Relaxed structures: ZrNiGe2

In ZrNiGe2, one Zr atom in 8 was replaced by Ti or Hf. All runs used one cell of 32 atoms, in which the atoms and the lattice relaxed.

ZrNiGe2 (P4/nmm), relaxed in r2SCAN+SOC:
{"group": "P4/nmm", "origin": 2, "cell": {"a": 3.801, "c": 8.946}, "sites": [["Ge", "2b", 0.25, 0.75, 0.5], ["Ge", "2c", 0.25, 0.25, 0.8424], ["Ni", "2a", 0.25, 0.75, 0], ["Zr", "2c", 0.25, 0.25, 0.2561]]}

ZrNiGe2 (P4/nmm), relaxed in HSE06:
{"group": "P4/nmm", "origin": 2, "cell": {"a": 3.814, "c": 8.826}, "sites": [["Ge", "2b", 0.25, 0.75, 0.5], ["Ge", "2c", 0.25, 0.25, 0.8418], ["Ni", "2a", 0.25, 0.75, 0], ["Zr", "2c", 0.25, 0.25, 0.2532]]}

ZrNiGe2 (P4/nmm), relaxed in HISS:
{"group": "P4/nmm", "origin": 2, "cell": {"a": 3.822, "c": 8.719}, "sites": [["Ge", "2b", 0.25, 0.75, 0.5], ["Ge", "2c", 0.25, 0.25, 0.8444], ["Ni", "2a", 0.25, 0.75, 0], ["Zr", "2c", 0.25, 0.25, 0.2505]]}

Ti substituting for Zr in ZrNiGe2 (P4/nmm), 1 in 8, relaxed in r2SCAN:
{"group": "I4mm", "cell": {"a": 7.579, "c": 17.787}, "sites": [["Ge", "2a", 0, 0, 0.4218], ["Ge", "2a", 0, 0, 0.9198], ["Ge", "4b", 0, 0.5, 0.4216], ["Ge", "8c", 0.2459, 0.2459, 0.0807], ["Ge", "8d", 0, 0.2469, 0.2476], ["Ge", "8d", 0, 0.25, 0.7494], ["Ni", "8d", 0, 0.2482, 0.0003], ["Ni", "8d", 0, 0.2502, 0.5014], ["Ti", "2a", 0, 0, 0.1291], ["Zr", "2a", 0, 0, 0.6273], ["Zr", "4b", 0, 0.5, 0.1275], ["Zr", "8c", 0.2489, 0.2489, 0.3714]]}

Ti substituting for Zr in ZrNiGe2 (P4/nmm), 1 in 8, relaxed in PBEsol:
{"group": "I4mm", "cell": {"a": 7.545, "c": 17.521}, "sites": [["Ge", "2a", 0, 0, 0.4195], ["Ge", "2a", 0, 0, 0.9171], ["Ge", "4b", 0, 0.5, 0.4193], ["Ge", "8c", 0.246, 0.246, 0.0831], ["Ge", "8d", 0, 0.247, 0.2476], ["Ge", "8d", 0, 0.2501, 0.7495], ["Ni", "8d", 0, 0.2478, 0.0004], ["Ni", "8d", 0, 0.2503, 0.5014], ["Ti", "2a", 0, 0, 0.1279], ["Zr", "2a", 0, 0, 0.6265], ["Zr", "4b", 0, 0.5, 0.1266], ["Zr", "8c", 0.2489, 0.2489, 0.3723]]}

Ti substituting for Zr in ZrNiGe2 (P4/nmm), 1 in 8, relaxed in r2SCAN+SOC:
{"group": "I4mm", "cell": {"a": 7.579, "c": 17.789}, "sites": [["Ge", "2a", 0, 0, 0.4218], ["Ge", "2a", 0, 0, 0.9197], ["Ge", "4b", 0, 0.5, 0.4216], ["Ge", "8c", 0.2459, 0.2459, 0.0808], ["Ge", "8d", 0, 0.2469, 0.2476], ["Ge", "8d", 0, 0.25, 0.7494], ["Ni", "8d", 0, 0.2481, 0.0003], ["Ni", "8d", 0, 0.2501, 0.5014], ["Ti", "2a", 0, 0, 0.1292], ["Zr", "2a", 0, 0, 0.6273], ["Zr", "4b", 0, 0.5, 0.1275], ["Zr", "8c", 0.2489, 0.2489, 0.3714]]}

Ti substituting for Zr in ZrNiGe2 (P4/nmm), 1 in 8, relaxed in HSE06:
{"group": "I4mm", "cell": {"a": 7.605, "c": 17.537}, "sites": [["Ge", "2a", 0, 0, 0.4213], ["Ge", "2a", 0, 0, 0.9194], ["Ge", "4b", 0, 0.5, 0.4214], ["Ge", "8c", 0.2452, 0.2452, 0.0811], ["Ge", "8d", 0, 0.2468, 0.2475], ["Ge", "8d", 0, 0.2501, 0.7494], ["Ni", "8d", 0, 0.2483, 0.0002], ["Ni", "8d", 0, 0.2498, 0.5017], ["Ti", "2a", 0, 0, 0.1275], ["Zr", "2a", 0, 0, 0.6257], ["Zr", "4b", 0, 0.5, 0.1259], ["Zr", "8c", 0.2486, 0.2486, 0.3729]]}

Ti substituting for Zr in ZrNiGe2 (P4/nmm), 1 in 8, relaxed in HISS:
{"group": "I4mm", "cell": {"a": 7.614, "c": 17.345}, "sites": [["Ge", "2a", 0, 0, 0.4221], ["Ge", "2a", 0, 0, 0.9208], ["Ge", "4b", 0, 0.5, 0.4227], ["Ge", "8c", 0.2447, 0.2447, 0.08], ["Ge", "8d", 0, 0.2465, 0.2471], ["Ge", "8d", 0, 0.2498, 0.7494], ["Ni", "8d", 0, 0.2485, 0.0002], ["Ni", "8d", 0, 0.2493, 0.502], ["Ti", "2a", 0, 0, 0.126], ["Zr", "2a", 0, 0, 0.6246], ["Zr", "4b", 0, 0.5, 0.1248], ["Zr", "8c", 0.2484, 0.2484, 0.3741]]}

Hf substituting for Zr in ZrNiGe2 (P4/nmm), 1 in 8, relaxed in r2SCAN:
{"group": "I4mm", "cell": {"a": 7.603, "c": 17.839}, "sites": [["Ge", "2a", 0, 0, 0.4215], ["Ge", "2a", 0, 0, 0.9205], ["Ge", "4b", 0, 0.5, 0.4214], ["Ge", "8c", 0.25, 0.25, 0.5793], ["Ge", "8d", 0, 0.2492, 0.2493], ["Ge", "8d", 0, 0.2501, 0.7499], ["Hf", "2a", 0, 0, 0.1269], ["Ni", "8d", 0, 0.2489, 0.0005], ["Ni", "8d", 0, 0.2505, 0.5002], ["Zr", "2a", 0, 0, 0.628], ["Zr", "4b", 0, 0.5, 0.1279], ["Zr", "8c", 0.2497, 0.2497, 0.3719]]}

Hf substituting for Zr in ZrNiGe2 (P4/nmm), 1 in 8, relaxed in PBEsol:
{"group": "I4mm", "cell": {"a": 7.57, "c": 17.58}, "sites": [["Ge", "2a", 0, 0, 0.4191], ["Ge", "2a", 0, 0, 0.9181], ["Ge", "4b", 0, 0.5, 0.4189], ["Ge", "8c", 0.2499, 0.2499, 0.5817], ["Ge", "8d", 0, 0.2494, 0.2494], ["Ge", "8d", 0, 0.2501, 0.75], ["Hf", "2a", 0, 0, 0.126], ["Ni", "8d", 0, 0.249, 0.0004], ["Ni", "8d", 0, 0.2504, 0.5001], ["Zr", "2a", 0, 0, 0.6271], ["Zr", "4b", 0, 0.5, 0.1271], ["Zr", "8c", 0.2498, 0.2498, 0.3728]]}

Hf substituting for Zr in ZrNiGe2 (P4/nmm), 1 in 8, relaxed in r2SCAN+SOC:
{"group": "I4mm", "cell": {"a": 7.602, "c": 17.84}, "sites": [["Ge", "2a", 0, 0, 0.4215], ["Ge", "2a", 0, 0, 0.9204], ["Ge", "4b", 0, 0.5, 0.4214], ["Ge", "8c", 0.25, 0.25, 0.0794], ["Ge", "8d", 0, 0.2492, 0.2493], ["Ge", "8d", 0, 0.2501, 0.7499], ["Hf", "2a", 0, 0, 0.1269], ["Ni", "8d", 0, 0.2488, 0.0005], ["Ni", "8d", 0, 0.2504, 0.5002], ["Zr", "2a", 0, 0, 0.628], ["Zr", "4b", 0, 0.5, 0.1279], ["Zr", "8c", 0.2497, 0.2497, 0.3719]]}

Hf substituting for Zr in ZrNiGe2 (P4/nmm), 1 in 8, relaxed in HSE06:
{"group": "I4mm", "cell": {"a": 7.63, "c": 17.61}, "sites": [["Ge", "2a", 0, 0, 0.4212], ["Ge", "2a", 0, 0, 0.9201], ["Ge", "4b", 0, 0.5, 0.4211], ["Ge", "8c", 0.2495, 0.2495, 0.5794], ["Ge", "8d", 0, 0.2497, 0.2495], ["Ge", "8d", 0, 0.25, 0.75], ["Hf", "2a", 0, 0, 0.1254], ["Ni", "8d", 0, 0.2488, 0.0005], ["Ni", "8d", 0, 0.2505, 0.5], ["Zr", "2a", 0, 0, 0.6267], ["Zr", "4b", 0, 0.5, 0.1265], ["Zr", "8c", 0.2499, 0.2499, 0.3734]]}

Hf substituting for Zr in ZrNiGe2 (P4/nmm), 1 in 8, relaxed in HISS:
{"group": "I4mm", "cell": {"a": 7.645, "c": 17.405}, "sites": [["Ge", "2a", 0, 0, 0.4227], ["Ge", "2a", 0, 0, 0.9213], ["Ge", "4b", 0, 0.5, 0.4223], ["Ge", "8c", 0.2496, 0.2496, 0.5781], ["Ge", "8d", 0, 0.2495, 0.2495], ["Ge", "8d", 0, 0.2499, 0.75], ["Hf", "2a", 0, 0, 0.124], ["Ni", "8d", 0, 0.2487, 0.0005], ["Ni", "8d", 0, 0.2508, 0.5], ["Zr", "2a", 0, 0, 0.6253], ["Zr", "4b", 0, 0.5, 0.1252], ["Zr", "8c", 0.2498, 0.2498, 0.3747]]}
